Crystal record: Ge3Si3P4As2 (Cm)

The starting structure is that of GeP (C2/m), with 1/3 of the P replaced by As and 1/2 of the Ge replaced by Si in one ordered arrangement.

PBE+D3(BJ): plane-wave DFT (GPAW), gave the structure
HSE06@PBE: hybrid DFT (GPAW), at the PBE+D3(BJ) geometry
SevenNet-0+D3(BJ): machine-learned potential, relaxed for itself

Computing times, on virtual CPUs of a shared server
Method | k-points | One run
PBE+D3(BJ) (GPAW) | 7×7×3 | 2.9 min on 2 CPUs
r2SCAN+D3(BJ) (GPAW) | 7×7×3 | 7.3 min on 2 CPUs
HSE06@PBE (GPAW) | 4×4×2 | 4.9 min on 2 CPUs
SevenNet-0+D3(BJ) | n/a | under 1 s on 1 CPU
One run is the wall time to compute the 12-atom cell from scratch, at fixed geometry with those k-points, plus any analysis of its bands, orbitals and charges, which differs between methods.

The formation energy's elemental references include orthorhombic P. In PBE+D3(BJ), the valence edge lies off the points of symmetry and was only roughly located, which at times puts the hole mass 10% or more off.

The crystal is monoclinic (Cm). Its primitive cell in POSCAR format:
Ge3Si3P4As2
1.0
0 -3.6474 0
-7.5105 1.8237 -0.3084
2.1171 0 -8.8692
Si P Ge As
3 4 3 2
Direct
0.6241 0.2483 0.9207
0.3749 0.7498 0.0741
0.0707 0.1414 0.593
0.0375 0.075 0.8284
0.9619 0.9238 0.1635
0.352 0.7041 0.8214
0.3385 0.6771 0.4558
0.7508 0.5015 0.7965
0.2533 0.5067 0.2098
0.9305 0.8611 0.4121
0.6432 0.2864 0.1868
0.6624 0.3248 0.538

Property | Method and value
Band gap (eV) | PBE+D3(BJ) gives 0.41, HSE06@PBE gives 0.82
Formation energy (eV/atom) | PBE+D3(BJ) gives −0.054, SevenNet-0+D3(BJ) gives −0.073
Volume per atom (Å³) | PBE+D3(BJ) gives 20.45, SevenNet-0+D3(BJ) gives 21.03
Bulk modulus (GPa) | SevenNet-0+D3(BJ) gives 45
Harmonic-mean electron mass (m_e) | PBE+D3(BJ) gives 0.303
Harmonic-mean hole mass (m_e) | PBE+D3(BJ) gives 0.31

In PBE+D3(BJ) the gap is indirect.

At 0 K, SevenNet-0+D3(BJ) finds no imaginary vibration in a supercell of 24 atoms.